Relaxed structures: Ti4ZnAl11

The amount of Ga in Ti4ZnAl11 was varied, by putting it in place of one Al atom (site 6 of 7) in cells of 64, 32 and 16 atoms. In each cell the atoms and the lattice relaxed.

Ti4ZnAl11 (P4mm), relaxed in optB86b-vdW (VASP):
{"group": "P4mm", "cell": {"a": 3.892, "c": 16.478}, "sites": [["Al", "1a", 0, 0, 0.4942], ["Al", "1b", 0.5, 0.5, 0.2424], ["Al", "1b", 0.5, 0.5, 0.9888], ["Al", "2c", 0, 0.5, 0.1167], ["Al", "2c", 0, 0.5, 0.3683], ["Al", "2c", 0, 0.5, 0.62], ["Al", "2c", 0, 0.5, 0.8642], ["Ti", "1a", 0, 0, 0.2358], ["Ti", "1a", 0, 0, 0.9993], ["Ti", "1b", 0.5, 0.5, 0.5006], ["Ti", "1b", 0.5, 0.5, 0.736], ["Zn", "1a", 0, 0, 0.7405]]}

Ti4ZnAl11 (P4mm), relaxed in optB88-vdW (SIESTA):
{"group": "P4mm", "cell": {"a": 3.923, "c": 16.602}, "sites": [["Al", "1a", 0, 0, 0.4947], ["Al", "1b", 0.5, 0.5, 0.2424], ["Al", "1b", 0.5, 0.5, 0.9882], ["Al", "2c", 0, 0.5, 0.1164], ["Al", "2c", 0, 0.5, 0.3685], ["Al", "2c", 0, 0.5, 0.6208], ["Al", "2c", 0, 0.5, 0.8633], ["Ti", "1a", 0, 0, 0.2359], ["Ti", "1a", 0, 0, 0.9987], ["Ti", "1b", 0.5, 0.5, 0.5009], ["Ti", "1b", 0.5, 0.5, 0.7361], ["Zn", "1a", 0, 0, 0.7408]]}

Ga substituting for Al (site 6 of 7) in Ti4ZnAl11 (P4mm), 2.27% Ga, relaxed in r2SCAN (our DFT code):
64
Lattice="0 7.7601 0 -7.7647 0 0 3.8824 3.8801 16.4377" pbc="T T T"
Al -3.882 1.94 1.918
Al 0 1.94 1.918
Al -5.824 3.88 1.918
Al -1.941 3.88 1.917
Al -3.882 5.82 1.918
Al 0 5.82 1.918
Al -5.824 7.76 1.919
Al -1.941 7.76 1.919
Ti -3.882 3.88 3.883
Ti 0 3.88 3.883
Ti -3.882 7.76 3.885
Ti 0 7.76 3.885
Al -5.824 1.94 3.984
Al -1.941 1.94 3.983
Al -5.824 5.82 3.984
Al -1.941 5.82 3.983
Al -3.883 1.942 6.054
Al 0.001 1.942 6.054
Al -5.824 3.88 6.054
Al -1.941 3.88 6.055
Al -3.883 5.818 6.054
Al 0.001 5.818 6.054
Al -5.824 7.76 6.057
Al -1.941 7.76 6.052
Al -3.885 3.88 8.12
Al 0.003 3.88 8.12
Al -3.878 7.76 8.111
Al -0.005 7.76 8.111
Ti -1.941 5.821 8.228
Ti 1.941 5.824 8.23
Ti -1.941 9.699 8.228
Ti 1.941 9.696 8.23
Al -1.941 3.88 10.191
Al 1.941 3.88 10.193
Al -3.881 5.823 10.192
Al -0.002 5.823 10.192
Al -1.941 7.76 10.193
Ga 1.941 7.76 10.186
Al -3.881 9.697 10.192
Al -0.002 9.697 10.192
Ti -1.941 5.817 12.099
Ti 1.941 5.835 12.091
Ti -1.941 9.703 12.099
Ti 1.941 9.685 12.091
Zn -3.888 3.88 12.173
Zn 0.006 3.88 12.173
Zn -3.866 7.76 12.196
Zn -0.017 7.76 12.196
Al -1.941 3.88 14.205
Al 1.941 3.88 14.201
Al -3.884 5.817 14.205
Al 0.001 5.817 14.205
Al -1.941 7.76 14.212
Al 1.941 7.76 14.206
Al -3.884 9.703 14.205
Al 0.001 9.703 14.205
Al -1.941 5.819 16.254
Al 1.941 5.82 16.252
Al -1.941 9.701 16.254
Al 1.941 9.7 16.252
Ti -3.883 3.88 16.415
Ti 0 3.88 16.415
Ti -3.882 7.76 16.415
Ti 0 7.76 16.415

Ga substituting for Al (site 6 of 7) in Ti4ZnAl11 (P4mm), 2.27% Ga, relaxed in PBEsol (our DFT code):
64
Lattice="0 7.7406 0 -7.7457 0 0 3.8728 3.8703 16.4063" pbc="T T T"
Al -3.873 1.935 1.913
Al 0 1.935 1.913
Al -5.809 3.87 1.912
Al -1.936 3.87 1.912
Al -3.873 5.806 1.913
Al 0 5.806 1.913
Al -5.809 7.741 1.913
Al -1.936 7.741 1.913
Ti -3.872 3.87 3.874
Ti 0 3.87 3.874
Ti -3.873 7.741 3.876
Ti 0 7.741 3.876
Al -5.809 1.935 3.975
Al -1.936 1.936 3.974
Al -5.809 5.805 3.975
Al -1.936 5.805 3.974
Al -3.874 1.937 6.044
Al 0.001 1.937 6.044
Al -5.809 3.87 6.044
Al -1.936 3.87 6.045
Al -3.874 5.803 6.044
Al 0.001 5.803 6.044
Al -5.809 7.741 6.047
Al -1.936 7.741 6.043
Al -3.876 3.87 8.111
Al 0.003 3.87 8.111
Al -3.869 7.741 8.103
Al -0.004 7.741 8.103
Ti -1.936 5.807 8.217
Ti 1.936 5.809 8.219
Ti -1.936 9.675 8.217
Ti 1.936 9.672 8.219
Al -1.936 3.87 10.176
Al 1.936 3.87 10.179
Al -3.872 5.811 10.177
Al -0.001 5.811 10.177
Al -1.936 7.741 10.178
Ga 1.936 7.741 10.171
Al -3.872 9.671 10.177
Al -0.001 9.671 10.177
Zn -3.879 3.87 12.149
Zn 0.006 3.87 12.149
Ti -1.936 5.802 12.075
Ti 1.936 5.821 12.067
Ti -1.936 9.679 12.075
Ti 1.936 9.66 12.067
Zn -3.857 7.741 12.169
Zn -0.016 7.741 12.169
Al -1.936 3.87 14.171
Al 1.936 3.87 14.167
Al -3.874 5.803 14.17
Al 0.001 5.803 14.17
Al -1.936 7.741 14.177
Al 1.936 7.741 14.171
Al -3.874 9.678 14.17
Al 0.001 9.678 14.17
Al -1.936 5.804 16.222
Al 1.936 5.805 16.22
Al -1.936 9.677 16.222
Al 1.936 9.676 16.22
Ti -3.873 3.87 16.385
Ti 0 3.87 16.385
Ti -3.873 7.741 16.384
Ti 0 7.741 16.384

Ga substituting for Al (site 6 of 7) in Ti4ZnAl11 (P4mm), 2.27% Ga, relaxed in HSE06 (our DFT code):
64
Lattice="0 7.7633 0 -7.7665 0 0 3.8832 3.8816 16.4699" pbc="T T T"
Al -3.883 1.941 1.924
Al 0 1.941 1.924
Al -5.825 3.882 1.923
Al -1.942 3.882 1.923
Al -3.883 5.823 1.924
Al 0 5.823 1.924
Al -5.825 7.763 1.925
Al -1.942 7.763 1.924
Ti -3.883 3.882 3.885
Ti 0 3.882 3.885
Ti -3.883 7.763 3.887
Ti 0 7.763 3.887
Al -5.825 1.941 3.989
Al -1.942 1.941 3.989
Al -5.825 5.822 3.989
Al -1.942 5.822 3.989
Al -3.884 1.943 6.065
Al 0.001 1.943 6.065
Al -5.825 3.882 6.064
Al -1.942 3.882 6.065
Al -3.884 5.82 6.065
Al 0.001 5.82 6.065
Al -5.825 7.763 6.067
Al -1.942 7.763 6.063
Al -3.886 3.882 8.137
Al 0.003 3.882 8.137
Al -3.879 7.763 8.131
Al -0.004 7.763 8.131
Ti -1.942 5.824 8.245
Ti 1.942 5.825 8.246
Ti -1.942 9.703 8.245
Ti 1.942 9.702 8.246
Al -1.942 3.882 10.208
Al 1.942 3.882 10.21
Al -3.881 5.825 10.209
Al -0.002 5.825 10.209
Al -1.942 7.763 10.21
Ga 1.942 7.763 10.208
Al -3.881 9.702 10.209
Al -0.002 9.702 10.209
Ti -1.942 5.82 12.116
Ti 1.942 5.833 12.11
Ti -1.942 9.707 12.116
Ti 1.942 9.693 12.11
Zn -3.888 3.882 12.197
Zn 0.005 3.882 12.197
Zn -3.869 7.763 12.213
Zn -0.014 7.763 12.213
Al -1.942 3.882 14.234
Al 1.942 3.882 14.232
Al -3.884 5.82 14.234
Al 0.001 5.82 14.234
Al -1.942 7.763 14.24
Al 1.942 7.763 14.235
Al -3.884 9.707 14.234
Al 0.001 9.707 14.234
Al -1.942 5.821 16.292
Al 1.942 5.822 16.29
Al -1.942 9.705 16.292
Al 1.942 9.704 16.29
Ti -3.883 3.882 16.458
Ti 0 3.882 16.458
Ti -3.883 7.763 16.457
Ti 0 7.763 16.457

Ga substituting for Al (site 6 of 7) in Ti4ZnAl11 (P4mm), 4.55% Ga, relaxed in r2SCAN (our DFT code):
32
Lattice="-3.8833 3.8784 0 -3.8833 -3.8784 0 3.8833 0 16.4287" pbc="T T T"
Al -3.883 -1.939 1.92
Al -5.825 0 1.92
Al -1.942 0 1.92
Al -3.883 1.939 1.92
Ti -3.883 0 3.888
Ti 0 0 3.888
Al -1.942 -1.94 3.985
Al -1.942 1.94 3.985
Al -1.942 0 6.05
Al -3.883 -1.939 6.052
Al -5.825 0 6.055
Al -3.883 1.939 6.052
Al -3.875 0 8.1
Al -0.008 0 8.1
Ti -1.942 -1.942 8.225
Ti -1.942 1.942 8.225
Al 0 -1.939 10.183
Al -1.942 0 10.186
Ga 1.942 0 10.177
Al 0 1.939 10.183
Ti -1.942 -1.957 12.082
Ti -1.942 1.957 12.082
Zn -3.86 0 12.184
Zn -0.023 0 12.184
Al 0 -1.939 14.197
Al -1.942 0 14.2
Al 1.942 0 14.198
Al 0 1.939 14.197
Al -1.942 -1.94 16.247
Al -1.942 1.94 16.247
Ti -3.882 0 16.402
Ti -0.001 0 16.402

Ga substituting for Al (site 6 of 7) in Ti4ZnAl11 (P4mm), 4.55% Ga, relaxed in PBEsol (our DFT code):
32
Lattice="-3.8733 3.8678 0 -3.8733 -3.8678 0 3.8733 0 16.3998" pbc="T T T"
Al -3.873 -1.934 1.916
Al -5.81 0 1.916
Al -1.937 0 1.916
Al -3.873 1.934 1.916
Ti -3.873 0 3.879
Ti 0 0 3.879
Al -1.937 -1.934 3.979
Al -1.937 1.934 3.979
Al -3.873 -1.934 6.043
Al -5.81 0 6.046
Al -1.937 0 6.041
Al -3.873 1.934 6.043
Al -3.866 0 8.094
Al -0.007 0 8.094
Ti -1.937 -1.937 8.215
Ti -1.937 1.937 8.215
Al 0 -1.934 10.169
Al -1.937 0 10.172
Ga 1.937 0 10.161
Al 0 1.934 10.169
Ti -1.937 -1.952 12.06
Ti -1.937 1.952 12.06
Zn -3.852 0 12.157
Zn -0.022 0 12.157
Al 0 -1.934 14.165
Al -1.937 0 14.168
Al 1.937 0 14.166
Al 0 1.934 14.165
Al -1.937 -1.935 16.218
Al -1.937 1.935 16.218
Ti -3.873 0 16.375
Ti -0.001 0 16.375

Ga substituting for Al (site 6 of 7) in Ti4ZnAl11 (P4mm), 4.55% Ga, relaxed in HSE06 (our DFT code):
32
Lattice="-3.8842 3.8806 0 -3.8842 -3.8806 0 3.8842 0 16.4597" pbc="T T T"
Al -3.884 -1.94 1.924
Al -5.826 0 1.924
Al -1.942 0 1.924
Al -3.884 1.94 1.924
Ti -3.884 0 3.888
Ti 0 0 3.888
Al -1.942 -1.941 3.989
Al -1.942 1.941 3.989
Al -3.884 -1.94 6.062
Al -5.826 0 6.065
Al -1.942 0 6.06
Al -3.884 1.94 6.062
Al -3.877 0 8.119
Al -0.007 0 8.119
Ti -1.942 -1.942 8.241
Ti -1.942 1.942 8.241
Al 0 -1.94 10.201
Al -1.942 0 10.203
Ga 1.942 0 10.2
Al 0 1.94 10.201
Ti -1.942 -1.953 12.1
Ti -1.942 1.953 12.1
Zn -3.865 0 12.204
Zn -0.019 0 12.204
Al 0 -1.94 14.223
Al -1.942 0 14.228
Al 1.942 0 14.225
Al 0 1.94 14.223
Al -1.942 -1.941 16.284
Al -1.942 1.941 16.284
Ti -3.884 0 16.443
Ti 0 0 16.443

Ga substituting for Al (site 6 of 7) in Ti4ZnAl11 (P4mm), 9.09% Ga, relaxed in r2SCAN (our DFT code):
16
Lattice="3.8831 0 0 0 3.8731 0 0 0 16.4202" pbc="T T T"
Al 1.942 0 1.915
Al 0 1.937 1.915
Ti 0 0 3.879
Al 1.942 1.937 3.982
Al 1.942 0 6.05
Al 0 1.937 6.048
Al 0 0 8.092
Ti 1.942 1.937 8.228
Ga 1.942 0 10.177
Al 0 1.937 10.18
Ti 1.942 1.937 12.065
Zn 0 0 12.203
Al 1.942 0 14.19
Al 0 1.937 14.186
Al 1.942 1.937 16.235
Ti 0 0 16.396

Ga substituting for Al (site 6 of 7) in Ti4ZnAl11 (P4mm), 9.09% Ga, relaxed in PBEsol (our DFT code):
16
Lattice="3.8733 0 0 0 3.8622 0 0 0 16.3874" pbc="T T T"
Al 1.937 0 1.91
Al 0 1.931 1.91
Ti 0 0 3.87
Al 1.937 1.931 3.973
Al 1.937 0 6.041
Al 0 1.931 6.039
Al 0 0 8.087
Ti 1.937 1.931 8.218
Ga 1.937 0 10.161
Al 0 1.931 10.165
Ti 1.937 1.931 12.039
Zn 0 0 12.17
Al 0 1.931 14.15
Al 1.937 0 14.154
Al 1.937 1.931 16.201
Ti 0 0 16.364

Ga substituting for Al (site 6 of 7) in Ti4ZnAl11 (P4mm), 9.09% Ga, relaxed in optB86b-vdW (VASP):
16
Lattice="3.8914 0 0 0 3.8806 0 0 0 16.474" pbc="T T T"
Al 1.946 0 1.922
Al 0 1.94 1.921
Ti 0 0 3.888
Al 1.946 1.94 3.993
Al 1.946 0 6.071
Al 0 1.94 6.067
Al 0 0 8.125
Ti 1.946 1.94 8.256
Ga 1.946 0 10.21
Al 0 1.94 10.213
Ti 1.946 1.94 12.102
Zn 0 0 12.239
Al 1.946 0 14.235
Al 0 1.94 14.232
Al 1.946 1.94 16.29
Ti 0 0 16.454

Ga substituting for Al (site 6 of 7) in Ti4ZnAl11 (P4mm), 9.09% Ga, relaxed in HSE06 (our DFT code):
16
Lattice="3.884 0 0 0 3.8768 0 0 0 16.4505" pbc="T T T"
Al 1.942 0 1.921
Al 0 1.938 1.921
Ti 0 0 3.879
Al 1.942 1.938 3.987
Al 1.942 0 6.059
Al 0 1.938 6.057
Al 0 0 8.111
Ti 1.942 1.938 8.241
Ga 1.942 0 10.196
Al 0 1.938 10.197
Ti 1.942 1.938 12.085
Zn 0 0 12.215
Al 1.942 0 14.219
Al 0 1.938 14.215
Al 1.942 1.938 16.27
Ti 0 0 16.438

Ga substituting for Al (site 6 of 7) in Ti4ZnAl11 (P4mm), 9.09% Ga, relaxed in optB88-vdW (SIESTA):
16
Lattice="3.9245 0 0 0 3.9118 0 0 0 16.6046" pbc="T T T"
Al 1.962 0 1.933
Al 0 1.956 1.933
Ti 0 0 3.919
Al 1.962 1.956 4.022
Al 1.962 0 6.121
Al 0 1.956 6.116
Al 0 0 8.191
Ti 1.962 1.956 8.325
Ga 1.962 0 10.3
Al 0 1.956 10.307
Ti 1.962 1.956 12.201
Zn 0 0 12.351
Al 1.962 0 14.337
Al 0 1.956 14.335
Al 1.962 1.956 16.412
Ti 0 0 16.576
